Monoclinic IrNi2Cu2Al5 from first principles

The starting structure is that of AlCu (C2/m), with 2/5 of the Cu replaced by Ni and 1/5 of the Cu replaced by Ir in one ordered arrangement.

PBEsol: plane-wave DFT (VASP), gave the structure
MACE-MPA-0: machine-learned potential, relaxed for itself

Computing times, on virtual CPUs of a shared server
Method | k-points | One run
PBEsol (VASP) | 8×8×8 | not given
r2SCAN (GPAW) | 8×8×8 | 19 min on 8 CPUs
MACE-MPA-0 | n/a | under 1 s on 1 CPU
One run is the wall time to compute the 10-atom cell from scratch, at fixed geometry with those k-points, plus any analysis of its bands, orbitals and charges, which differs between methods.

The density of states is a broadened average over interpolated bands, and can be 20% or more from the value at the Fermi level itself. The properties listed below are for a state with no moment on Ni. The k-mesh alone can make changes of about 3% in the density of states, so its trend here is hardly resolved.

data_IrNi2Cu2Al5
_symmetry_space_group_name_H-M 'Cm'
_symmetry_Int_Tables_number 8
_cell_length_a 11.78
_cell_length_b 4.054
_cell_length_c 6.805
_cell_angle_alpha 90
_cell_angle_beta 123.31
_cell_angle_gamma 90
loop_
_atom_site_label
_atom_site_fract_x
_atom_site_fract_y
_atom_site_fract_z
Al1 0.4976 0 0.4881
Al2 0.1556 0 0.8523
Al3 0.8386 0 0.1459
Al4 0.3723 0 0.7467
Al5 0.6337 0 0.2594
Ni1 0.2513 0 0.2657
Ni2 0.1048 0 0.4482
Cu1 0.9998 0 0.0126
Cu2 0.744 0 0.7217
Ir1 0.9023 0 0.5594

At 0 K, MACE-MPA-0 finds no imaginary vibration in a supercell of 80 atoms.

Property | PBEsol | MACE-MPA-0
Formation energy (eV/atom) | −0.498 | −0.492
Volume per atom (Å³) | 13.58 | 14.04
Bulk modulus (GPa) | n/a | 127
Density of states within 0.4 eV of E_F (states/eV per atom) | 0.36 | n/a

It has no band gap in PBEsol.